Relaxed structures: Hf2W2AlC3

Biaxial strain was applied to Hf2W2AlC3 in the (0001) plane. Positive strain is tensile. Indices refer to the conventional cell of the ordered crystal (P-3m1). The atoms and the rest of the lattice relaxed, so that the only stress is the imposed one.

Hf2W2AlC3 (P-3m1), -3% biaxial strain in the (0001) plane, relaxed in r2SCAN (VASP):
{"group": "P-3m1", "cell": {"a": 3.106, "c": 24.306}, "sites": [["Al", "2d", "1/3", "2/3", 0.2623], ["C", "1a", 0, 0, 0], ["C", "1b", 0, 0, 0.5], ["C", "2d", "1/3", "2/3", 0.6047], ["C", "2d", "1/3", "2/3", 0.8857], ["Hf", "2c", 0, 0, 0.1652], ["Hf", "2d", "1/3", "2/3", 0.055], ["W", "2c", 0, 0, 0.3521], ["W", "2d", "1/3", "2/3", 0.4451]]}

Hf2W2AlC3 (P-3m1), -3% biaxial strain in the (0001) plane, relaxed in PBE (VASP):
{"group": "P-3m1", "cell": {"a": 3.116, "c": 24.42}, "sites": [["Al", "2d", "1/3", "2/3", 0.2623], ["C", "1a", 0, 0, 0], ["C", "1b", 0, 0, 0.5], ["C", "2d", "1/3", "2/3", 0.6043], ["C", "2d", "1/3", "2/3", 0.8858], ["Hf", "2c", 0, 0, 0.165], ["Hf", "2d", "1/3", "2/3", 0.0549], ["W", "2c", 0, 0, 0.3523], ["W", "2d", "1/3", "2/3", 0.4457]]}

Hf2W2AlC3 (P-3m1), -1.5% biaxial strain in the (0001) plane, relaxed in r2SCAN (VASP):
{"group": "P-3m1", "cell": {"a": 3.154, "c": 24.059}, "sites": [["Al", "2d", "1/3", "2/3", 0.2628], ["C", "1a", 0, 0, 0], ["C", "1b", 0, 0, 0.5], ["C", "2d", "1/3", "2/3", 0.6045], ["C", "2d", "1/3", "2/3", 0.8853], ["Hf", "2c", 0, 0, 0.1655], ["Hf", "2d", "1/3", "2/3", 0.0551], ["W", "2c", 0, 0, 0.3529], ["W", "2d", "1/3", "2/3", 0.4449]]}

Hf2W2AlC3 (P-3m1), -1.5% biaxial strain in the (0001) plane, relaxed in PBE (VASP):
{"group": "P-3m1", "cell": {"a": 3.164, "c": 24.167}, "sites": [["Al", "2d", "1/3", "2/3", 0.2629], ["C", "1a", 0, 0, 0], ["C", "1b", 0, 0, 0.5], ["C", "2d", "1/3", "2/3", 0.6042], ["C", "2d", "1/3", "2/3", 0.8854], ["Hf", "2c", 0, 0, 0.1653], ["Hf", "2d", "1/3", "2/3", 0.055], ["W", "2c", 0, 0, 0.3532], ["W", "2d", "1/3", "2/3", 0.4454]]}

Hf2W2AlC3 (P-3m1), +1.5% biaxial strain in the (0001) plane, relaxed in r2SCAN (VASP):
{"group": "P-3m1", "cell": {"a": 3.25, "c": 23.588}, "sites": [["Al", "2d", "1/3", "2/3", 0.264], ["C", "1a", 0, 0, 0], ["C", "1b", 0, 0, 0.5], ["C", "2d", "1/3", "2/3", 0.6045], ["C", "2d", "1/3", "2/3", 0.8845], ["Hf", "2c", 0, 0, 0.1662], ["Hf", "2d", "1/3", "2/3", 0.0553], ["W", "2c", 0, 0, 0.3542], ["W", "2d", "1/3", "2/3", 0.4447]]}

Hf2W2AlC3 (P-3m1), +1.5% biaxial strain in the (0001) plane, relaxed in PBE (VASP):
{"group": "P-3m1", "cell": {"a": 3.26, "c": 23.683}, "sites": [["Al", "2d", "1/3", "2/3", 0.264], ["C", "1a", 0, 0, 0], ["C", "1b", 0, 0, 0.5], ["C", "2d", "1/3", "2/3", 0.6042], ["C", "2d", "1/3", "2/3", 0.8846], ["Hf", "2c", 0, 0, 0.1658], ["Hf", "2d", "1/3", "2/3", 0.0551], ["W", "2c", 0, 0, 0.3544], ["W", "2d", "1/3", "2/3", 0.4453]]}

Hf2W2AlC3 (P-3m1), +3% biaxial strain in the (0001) plane, relaxed in r2SCAN (VASP):
{"group": "P-3m1", "cell": {"a": 3.298, "c": 23.348}, "sites": [["Al", "2d", "1/3", "2/3", 0.2647], ["C", "1a", 0, 0, 0], ["C", "1b", 0, 0, 0.5], ["C", "2d", "1/3", "2/3", 0.6044], ["C", "2d", "1/3", "2/3", 0.8839], ["Hf", "2c", 0, 0, 0.1665], ["Hf", "2d", "1/3", "2/3", 0.0554], ["W", "2c", 0, 0, 0.3549], ["W", "2d", "1/3", "2/3", 0.4447]]}

Hf2W2AlC3 (P-3m1), +3% biaxial strain in the (0001) plane, relaxed in PBE (VASP):
{"group": "P-3m1", "cell": {"a": 3.308, "c": 23.437}, "sites": [["Al", "2d", "1/3", "2/3", 0.2648], ["C", "1a", 0, 0, 0], ["C", "1b", 0, 0, 0.5], ["C", "2d", "1/3", "2/3", 0.6041], ["C", "2d", "1/3", "2/3", 0.884], ["Hf", "2c", 0, 0, 0.166], ["Hf", "2d", "1/3", "2/3", 0.0552], ["W", "2c", 0, 0, 0.3552], ["W", "2d", "1/3", "2/3", 0.4454]]}

Hf2W2AlC3 (P-3m1), +3% biaxial strain in the (0001) plane, other dimensions held, relaxed in r2SCAN (VASP):
{"group": "P-3m1", "cell": {"a": 3.298, "c": 23.822}, "sites": [["Al", "2d", "1/3", "2/3", 0.265], ["C", "1a", 0, 0, 0], ["C", "1b", 0, 0, 0.5], ["C", "2d", "1/3", "2/3", 0.6038], ["C", "2d", "1/3", "2/3", 0.8847], ["Hf", "2c", 0, 0, 0.165], ["Hf", "2d", "1/3", "2/3", 0.0548], ["W", "2c", 0, 0, 0.3561], ["W", "2d", "1/3", "2/3", 0.4449]]}

Hf2W2AlC3 (P-3m1), +3% biaxial strain in the (0001) plane, other dimensions held, relaxed in PBE (VASP):
{"group": "P-3m1", "cell": {"a": 3.308, "c": 23.927}, "sites": [["Al", "2d", "1/3", "2/3", 0.2651], ["C", "1a", 0, 0, 0], ["C", "1b", 0, 0, 0.5], ["C", "2d", "1/3", "2/3", 0.6035], ["C", "2d", "1/3", "2/3", 0.8848], ["Hf", "2c", 0, 0, 0.1646], ["Hf", "2d", "1/3", "2/3", 0.0546], ["W", "2c", 0, 0, 0.3563], ["W", "2d", "1/3", "2/3", 0.4455]]}
